Relaxed structures: Al4N3P

Hydrostatic pressure was applied to Al4N3P. The atoms and the lattice relaxed at each pressure.

Al4N3P (P3m1), relaxed in OFR2 (VASP):
{"group": "P3m1", "cell": {"a": 3.271, "c": 10.795}, "sites": [["Al", "1a", 0, 0, 0.2134], ["Al", "1a", 0, 0, 0.7626], ["Al", "1c", "2/3", "1/3", 0.5371], ["Al", "1c", "2/3", "1/3", 0.9882], ["N", "1a", 0, 0, 0.9387], ["N", "1c", "2/3", "1/3", 0.1645], ["N", "1c", "2/3", "1/3", 0.7138], ["P", "1a", 0, 0, 0.4318]]}

Al4N3P (P3m1), at 3 GPa, relaxed in r2SCAN (our DFT code):
{"group": "P3m1", "cell": {"a": 3.251, "c": 10.703}, "sites": [["Al", "1a", 0, 0, 0.213], ["Al", "1a", 0, 0, 0.7627], ["Al", "1c", "2/3", "1/3", 0.5372], ["Al", "1c", "2/3", "1/3", 0.988], ["N", "1a", 0, 0, 0.9389], ["N", "1c", "2/3", "1/3", 0.1642], ["N", "1c", "2/3", "1/3", 0.7142], ["P", "1a", 0, 0, 0.4318]]}

Al4N3P (P3m1), at 3 GPa, relaxed in PBEsol (our DFT code):
{"group": "P3m1", "cell": {"a": 3.244, "c": 10.749}, "sites": [["Al", "1a", 0, 0, 0.2117], ["Al", "1a", 0, 0, 0.7632], ["Al", "1c", "2/3", "1/3", 0.5388], ["Al", "1c", "2/3", "1/3", 0.9877], ["N", "1a", 0, 0, 0.9392], ["N", "1c", "2/3", "1/3", 0.1639], ["N", "1c", "2/3", "1/3", 0.7151], ["P", "1a", 0, 0, 0.4303]]}

Al4N3P (P3m1), at 3 GPa, relaxed in LDA (VASP):
{"group": "P3m1", "cell": {"a": 3.224, "c": 10.691}, "sites": [["Al", "1a", 0, 0, 0.2117], ["Al", "1a", 0, 0, 0.7632], ["Al", "1c", "2/3", "1/3", 0.5389], ["Al", "1c", "2/3", "1/3", 0.9877], ["N", "1a", 0, 0, 0.9392], ["N", "1c", "2/3", "1/3", 0.1638], ["N", "1c", "2/3", "1/3", 0.7151], ["P", "1a", 0, 0, 0.4302]]}

Al4N3P (P3m1), at 3 GPa, relaxed in OFR2 (VASP):
{"group": "P3m1", "cell": {"a": 3.25, "c": 10.73}, "sites": [["Al", "1a", 0, 0, 0.2133], ["Al", "1a", 0, 0, 0.7625], ["Al", "1c", "2/3", "1/3", 0.5372], ["Al", "1c", "2/3", "1/3", 0.9881], ["N", "1a", 0, 0, 0.9389], ["N", "1c", "2/3", "1/3", 0.1646], ["N", "1c", "2/3", "1/3", 0.7141], ["P", "1a", 0, 0, 0.4312]]}

Al4N3P (P3m1), at 3 GPa, relaxed in HSE06 (our DFT code):
{"group": "P3m1", "cell": {"a": 3.25, "c": 10.675}, "sites": [["Al", "1a", 0, 0, 0.2126], ["Al", "1a", 0, 0, 0.7627], ["Al", "1c", "2/3", "1/3", 0.5372], ["Al", "1c", "2/3", "1/3", 0.9877], ["N", "1a", 0, 0, 0.939], ["N", "1c", "2/3", "1/3", 0.1642], ["N", "1c", "2/3", "1/3", 0.7146], ["P", "1a", 0, 0, 0.4319]]}

Al4N3P (P3m1), at 6 GPa, relaxed in r2SCAN (our DFT code):
{"group": "P3m1", "cell": {"a": 3.232, "c": 10.645}, "sites": [["Al", "1a", 0, 0, 0.2128], ["Al", "1a", 0, 0, 0.7627], ["Al", "1c", "2/3", "1/3", 0.5374], ["Al", "1c", "2/3", "1/3", 0.9879], ["N", "1a", 0, 0, 0.9391], ["N", "1c", "2/3", "1/3", 0.1643], ["N", "1c", "2/3", "1/3", 0.7145], ["P", "1a", 0, 0, 0.4313]]}

Al4N3P (P3m1), at 6 GPa, relaxed in PBEsol (our DFT code):
{"group": "P3m1", "cell": {"a": 3.222, "c": 10.695}, "sites": [["Al", "1a", 0, 0, 0.2116], ["Al", "1a", 0, 0, 0.7632], ["Al", "1c", "2/3", "1/3", 0.5391], ["Al", "1c", "2/3", "1/3", 0.9877], ["N", "1a", 0, 0, 0.9393], ["N", "1c", "2/3", "1/3", 0.164], ["N", "1c", "2/3", "1/3", 0.7154], ["P", "1a", 0, 0, 0.4297]]}

Al4N3P (P3m1), at 6 GPa, relaxed in LDA (VASP):
{"group": "P3m1", "cell": {"a": 3.203, "c": 10.644}, "sites": [["Al", "1a", 0, 0, 0.2117], ["Al", "1a", 0, 0, 0.7633], ["Al", "1c", "2/3", "1/3", 0.5393], ["Al", "1c", "2/3", "1/3", 0.9878], ["N", "1a", 0, 0, 0.9393], ["N", "1c", "2/3", "1/3", 0.1638], ["N", "1c", "2/3", "1/3", 0.7153], ["P", "1a", 0, 0, 0.4295]]}

Al4N3P (P3m1), at 6 GPa, relaxed in OFR2 (VASP):
{"group": "P3m1", "cell": {"a": 3.231, "c": 10.67}, "sites": [["Al", "1a", 0, 0, 0.2131], ["Al", "1a", 0, 0, 0.7625], ["Al", "1c", "2/3", "1/3", 0.5374], ["Al", "1c", "2/3", "1/3", 0.988], ["N", "1a", 0, 0, 0.9391], ["N", "1c", "2/3", "1/3", 0.1648], ["N", "1c", "2/3", "1/3", 0.7144], ["P", "1a", 0, 0, 0.4307]]}

Al4N3P (P3m1), at 6 GPa, relaxed in HSE06 (our DFT code):
{"group": "P3m1", "cell": {"a": 3.231, "c": 10.618}, "sites": [["Al", "1a", 0, 0, 0.2124], ["Al", "1a", 0, 0, 0.7627], ["Al", "1c", "2/3", "1/3", 0.5374], ["Al", "1c", "2/3", "1/3", 0.9877], ["N", "1a", 0, 0, 0.9392], ["N", "1c", "2/3", "1/3", 0.1643], ["N", "1c", "2/3", "1/3", 0.7149], ["P", "1a", 0, 0, 0.4314]]}

Al4N3P (P3m1), at 9 GPa, relaxed in r2SCAN (our DFT code):
{"group": "P3m1", "cell": {"a": 3.214, "c": 10.591}, "sites": [["Al", "1a", 0, 0, 0.2126], ["Al", "1a", 0, 0, 0.7627], ["Al", "1c", "2/3", "1/3", 0.5376], ["Al", "1c", "2/3", "1/3", 0.9878], ["N", "1a", 0, 0, 0.9392], ["N", "1c", "2/3", "1/3", 0.1644], ["N", "1c", "2/3", "1/3", 0.7147], ["P", "1a", 0, 0, 0.4309]]}

Al4N3P (P3m1), at 9 GPa, relaxed in PBEsol (our DFT code):
{"group": "P3m1", "cell": {"a": 3.203, "c": 10.645}, "sites": [["Al", "1a", 0, 0, 0.2115], ["Al", "1a", 0, 0, 0.7633], ["Al", "1c", "2/3", "1/3", 0.5394], ["Al", "1c", "2/3", "1/3", 0.9877], ["N", "1a", 0, 0, 0.9394], ["N", "1c", "2/3", "1/3", 0.164], ["N", "1c", "2/3", "1/3", 0.7156], ["P", "1a", 0, 0, 0.4291]]}

Al4N3P (P3m1), at 9 GPa, relaxed in LDA (VASP):
{"group": "P3m1", "cell": {"a": 3.184, "c": 10.594}, "sites": [["Al", "1a", 0, 0, 0.2116], ["Al", "1a", 0, 0, 0.7633], ["Al", "1c", "2/3", "1/3", 0.5394], ["Al", "1c", "2/3", "1/3", 0.9877], ["N", "1a", 0, 0, 0.9394], ["N", "1c", "2/3", "1/3", 0.1639], ["N", "1c", "2/3", "1/3", 0.7156], ["P", "1a", 0, 0, 0.429]]}

Al4N3P (P3m1), at 9 GPa, relaxed in OFR2 (VASP):
{"group": "P3m1", "cell": {"a": 3.212, "c": 10.614}, "sites": [["Al", "1a", 0, 0, 0.2129], ["Al", "1a", 0, 0, 0.7625], ["Al", "1c", "2/3", "1/3", 0.5376], ["Al", "1c", "2/3", "1/3", 0.9879], ["N", "1a", 0, 0, 0.9393], ["N", "1c", "2/3", "1/3", 0.1649], ["N", "1c", "2/3", "1/3", 0.7147], ["P", "1a", 0, 0, 0.4303]]}

Al4N3P (P3m1), at 9 GPa, relaxed in HSE06 (our DFT code):
{"group": "P3m1", "cell": {"a": 3.213, "c": 10.563}, "sites": [["Al", "1a", 0, 0, 0.2123], ["Al", "1a", 0, 0, 0.7626], ["Al", "1c", "2/3", "1/3", 0.5376], ["Al", "1c", "2/3", "1/3", 0.9876], ["N", "1a", 0, 0, 0.9394], ["N", "1c", "2/3", "1/3", 0.1644], ["N", "1c", "2/3", "1/3", 0.7152], ["P", "1a", 0, 0, 0.431]]}

Al4N3P (P3m1), at 12 GPa, relaxed in r2SCAN (our DFT code):
{"group": "P3m1", "cell": {"a": 3.198, "c": 10.54}, "sites": [["Al", "1a", 0, 0, 0.2124], ["Al", "1a", 0, 0, 0.7626], ["Al", "1c", "2/3", "1/3", 0.5378], ["Al", "1c", "2/3", "1/3", 0.9877], ["N", "1a", 0, 0, 0.9394], ["N", "1c", "2/3", "1/3", 0.1645], ["N", "1c", "2/3", "1/3", 0.715], ["P", "1a", 0, 0, 0.4304]]}

Al4N3P (P3m1), at 12 GPa, relaxed in PBEsol (our DFT code):
{"group": "P3m1", "cell": {"a": 3.184, "c": 10.597}, "sites": [["Al", "1a", 0, 0, 0.2115], ["Al", "1a", 0, 0, 0.7633], ["Al", "1c", "2/3", "1/3", 0.5396], ["Al", "1c", "2/3", "1/3", 0.9877], ["N", "1a", 0, 0, 0.9395], ["N", "1c", "2/3", "1/3", 0.164], ["N", "1c", "2/3", "1/3", 0.7159], ["P", "1a", 0, 0, 0.4286]]}

Al4N3P (P3m1), at 12 GPa, relaxed in LDA (VASP):
{"group": "P3m1", "cell": {"a": 3.166, "c": 10.549}, "sites": [["Al", "1a", 0, 0, 0.2116], ["Al", "1a", 0, 0, 0.7633], ["Al", "1c", "2/3", "1/3", 0.5396], ["Al", "1c", "2/3", "1/3", 0.9877], ["N", "1a", 0, 0, 0.9394], ["N", "1c", "2/3", "1/3", 0.164], ["N", "1c", "2/3", "1/3", 0.7158], ["P", "1a", 0, 0, 0.4285]]}

Al4N3P (P3m1), at 12 GPa, relaxed in OFR2 (VASP):
{"group": "P3m1", "cell": {"a": 3.196, "c": 10.56}, "sites": [["Al", "1a", 0, 0, 0.2127], ["Al", "1a", 0, 0, 0.7624], ["Al", "1c", "2/3", "1/3", 0.5378], ["Al", "1c", "2/3", "1/3", 0.9878], ["N", "1a", 0, 0, 0.9394], ["N", "1c", "2/3", "1/3", 0.165], ["N", "1c", "2/3", "1/3", 0.715], ["P", "1a", 0, 0, 0.4298]]}

Al4N3P (P3m1), at 12 GPa, relaxed in HSE06 (our DFT code):
{"group": "P3m1", "cell": {"a": 3.197, "c": 10.512}, "sites": [["Al", "1a", 0, 0, 0.2121], ["Al", "1a", 0, 0, 0.7626], ["Al", "1c", "2/3", "1/3", 0.5378], ["Al", "1c", "2/3", "1/3", 0.9875], ["N", "1a", 0, 0, 0.9396], ["N", "1c", "2/3", "1/3", 0.1645], ["N", "1c", "2/3", "1/3", 0.7154], ["P", "1a", 0, 0, 0.4306]]}
